Trigonal Na2TlBiI6 from first principles

The starting structure is a calculated one from the Alexandria database (agm004962666).

Method
The geometry is from r2SCAN (our DFT code, 500 eV cutoff) under symmetry constraints. Single-point runs followed with the hybrid HSE06 (VASP). Values from PBEsol (our DFT code) follow a separate relaxation.

Computing times, on virtual CPUs of a shared AMD EPYC server
Method | k-points | One run
r2SCAN (our DFT code) | 4×4×4 | 96 s on 1 CPU
PBEsol (our DFT code) | 4×4×4 | 54 s on 1 CPU
r2SCAN+D4 (our DFT code) | 4×4×4 | 53 s on 1 CPU
HSE06 (VASP) | 2×2×2 | not given
DD-r2SCANH (our DFT code) | 2×2×2 | 48 s on 2 CPUs
One run is the wall time to compute the 10-atom cell from scratch, at fixed geometry with those k-points, plus any analysis of its bands, orbitals and charges, which differs between methods. One run of DD-r2SCANH (our DFT code) leaves out the run for its permittivity.

Spin-orbit coupling is left out of the properties listed below, though the crystal holds Bi, I and Tl. The formation energy's elemental references include the I2 molecule.

Properties
Property | Method and value
Band gap (eV) | r2SCAN gives 2.50, HSE06 gives 2.83, PBEsol gives 2.04
Formation energy (eV/atom) | r2SCAN gives −1.080, PBEsol gives −0.971
Volume per atom (Å³) | r2SCAN gives 42.34, PBEsol gives 40.73
Mean static permittivity | r2SCAN gives 12.6, PBEsol gives 12.6

In r2SCAN the gap is nearly direct; the valence edge is mainly I p; the conduction edge is mainly Bi p and I p. TM in the program VASP has no result, as its relaxation didn't settle in 14 steps.

Stability
At 0 K, r2SCAN finds no imaginary vibration at the zone centre.

Structure
The crystal is trigonal (R3). Its primitive cell in JSON:
{"lattice_angstrom": [[4.0483, 2.3373, 7.4574], [-4.0483, 2.3373, 7.4574], [0.0, -4.6746, 7.4574]], "species": ["Na", "Na", "I", "I", "I", "I", "I", "I", "Tl", "Bi"], "fractional": [[0.9991, 0.9991, 0.9991], [0.5131, 0.5131, 0.5131], [0.9305, 0.2417, 0.5805], [0.2417, 0.5805, 0.9305], [0.5805, 0.9305, 0.2417], [0.3767, 0.1316, 0.727], [0.1316, 0.727, 0.3767], [0.727, 0.3767, 0.1316], [0.814, 0.814, 0.814], [0.3261, 0.3261, 0.3261]]}